Trigonal Ga2AlBN4 from first principles

The starting structure is that of AlN (P6_3mc), with 1/2 of the Al replaced by Ga and 1/4 of the Al replaced by B in one ordered arrangement.

Structure relaxed by PBEsol in the program VASP. Also run on that structure: G0W0@PBE (VASP) and r2SCAN (VASP). Relaxed separately: the machine-learned potential MACE-MPA-0.

Computing times, on virtual CPUs of a shared server
Method | k-points | One run
PBEsol (VASP) | 10×10×3 | not given
r2SCAN (VASP) | 10×10×3 | not given
HSE06@PBE (GPAW) | 6×6×2 | 3.5 min on 2 CPUs
G0W0@PBE (VASP) | 5×5×1 | not given
MACE-MPA-0 | n/a | under 1 s on 1 CPU
One run is the wall time to compute the 8-atom cell from scratch, at fixed geometry with those k-points, plus any analysis of its bands, orbitals and charges, which differs between methods.

A machine-learned potential finds that this structure, once disturbed, distorts and gains at least 140 meV per atom. The G0W0@PBE gap is rough, as its k-mesh is coarse.

Property | Method and value
Band gap (eV) | PBEsol gives 3.00, G0W0@PBE gives 4.43, r2SCAN gives 3.48
Formation energy (eV/atom) | PBEsol gives −0.769, MACE-MPA-0 gives −0.653
Volume per atom (Å³) | PBEsol gives 9.78, MACE-MPA-0 gives 9.97
Harmonic-mean electron mass (m_e) | PBEsol gives 0.287
Harmonic-mean hole mass (m_e) | PBEsol gives 0.61

In PBEsol the gap is direct; the valence edge is mainly N p.

At 0 K, MACE-MPA-0 finds it unstable against strain.

The crystal is trigonal (P3m1). Its primitive cell in extended XYZ format, in Å:
8
Lattice="3.0203 0 0 -1.5101 2.6156 0 0 0 9.9088" pbc="T T T"
B 0 1.744 5.071
N 1.51 0.872 4.56
N 0 1.744 1.864
N 1.51 0.872 9.244
N 0 1.744 6.585
Al 0 1.744 9.906
Ga 1.51 0.872 2.616
Ga 1.51 0.872 7.32

Al has 4 N at 1.87 Å; Ga has 4 N at 1.89 to 1.94 Å; B has 4 N at 1.51 to 1.82 Å.